Relaxed structures: SnSi2

The crystal structure of SnSi2 was changed from P-3m1 to fluorite, AlB2 type or MoSi2 type. The composition was held, and the atoms and the lattice relaxed within each structure's symmetry.

SnSi2 (P-3m1), unstable to distortion according to a learned potential, relaxed in PW91 (VASP):
{"group": "P-3m1", "cell": {"a": 4.075, "c": 10.389}, "sites": [["Si", "2c", 0, 0, 0.3857], ["Si", "2d", "1/3", "2/3", 0.6797], ["Sn", "2d", "1/3", "2/3", 0.9321]]}

SnSi2 (P-3m1), unstable to distortion according to a learned potential, relaxed in LAK (VASP):
{"group": "P-3m1", "cell": {"a": 4.089, "c": 10.394}, "sites": [["Si", "2c", 0, 0, 0.3861], ["Si", "2d", "1/3", "2/3", 0.6808], ["Sn", "2d", "1/3", "2/3", 0.9334]]}

SnSi2 (P-3m1), unstable to distortion according to a learned potential, relaxed in PBE (SIESTA):
{"group": "P-3m1", "cell": {"a": 4.095, "c": 10.453}, "sites": [["Si", "2c", 0, 0, 0.3856], ["Si", "2d", "1/3", "2/3", 0.68], ["Sn", "2d", "1/3", "2/3", 0.9318]]}

SnSi2 (Fm-3m), unstable to distortion according to a learned potential, relaxed in r2SCAN (VASP):
{"group": "Fm-3m", "cell": {"a": 6.51}, "sites": [["Si", "8c", 0.25, 0.25, 0.25], ["Sn", "4a", 0, 0, 0]]}

SnSi2 (Fm-3m), unstable to distortion according to a learned potential, relaxed in PW91 (VASP):
{"group": "Fm-3m", "cell": {"a": 6.579}, "sites": [["Si", "8c", 0.25, 0.25, 0.25], ["Sn", "4a", 0, 0, 0]]}

SnSi2 (Fm-3m), unstable to distortion according to a learned potential, relaxed in LAK (VASP):
{"group": "Fm-3m", "cell": {"a": 6.537}, "sites": [["Si", "8c", 0.25, 0.25, 0.25], ["Sn", "4a", 0, 0, 0]]}

SnSi2 (Fm-3m), unstable to distortion according to a learned potential, relaxed in PBE (SIESTA):
{"group": "Fm-3m", "cell": {"a": 6.582}, "sites": [["Si", "8c", 0.25, 0.25, 0.25], ["Sn", "4a", 0, 0, 0]]}

SnSi2 (P6/mmm), unstable to distortion according to a learned potential, relaxed in r2SCAN (VASP) (doubtful):
{"group": "P6/mmm", "cell": {"a": 4.112, "c": 4.15}, "sites": [["Si", "2d", "1/3", "2/3", 0.5], ["Sn", "1a", 0, 0, 0]]}

SnSi2 (P6/mmm), unstable to distortion according to a learned potential, relaxed in PW91 (VASP):
{"group": "P6/mmm", "cell": {"a": 4.203, "c": 4.041}, "sites": [["Si", "2d", "1/3", "2/3", 0.5], ["Sn", "1a", 0, 0, 0]]}

SnSi2 (P6/mmm), unstable to distortion according to a learned potential, relaxed in PBE (SIESTA):
{"group": "P6/mmm", "cell": {"a": 4.229, "c": 4.021}, "sites": [["Si", "2d", "1/3", "2/3", 0.5], ["Sn", "1a", 0, 0, 0]]}

SnSi2 (I4/mmm), relaxed in r2SCAN (VASP):
{"group": "I4/mmm", "cell": {"a": 3.405, "c": 10.282}, "sites": [["Si", "4e", 0, 0, 0.2782], ["Sn", "2a", 0, 0, 0]]}

SnSi2 (I4/mmm), relaxed in PBEsol (GPAW):
{"group": "I4/mmm", "cell": {"a": 3.293, "c": 10.348}, "sites": [["Si", "4e", 0, 0, 0.2966], ["Sn", "2a", 0, 0, 0]]}

SnSi2 (I4/mmm), relaxed in PW91 (VASP):
{"group": "I4/mmm", "cell": {"a": 3.403, "c": 10.356}, "sites": [["Si", "4e", 0, 0, 0.2863], ["Sn", "2a", 0, 0, 0]]}

SnSi2 (I4/mmm), relaxed in PBE (SIESTA):
{"group": "I4/mmm", "cell": {"a": 3.378, "c": 10.473}, "sites": [["Si", "4e", 0, 0, 0.2896], ["Sn", "2a", 0, 0, 0]]}
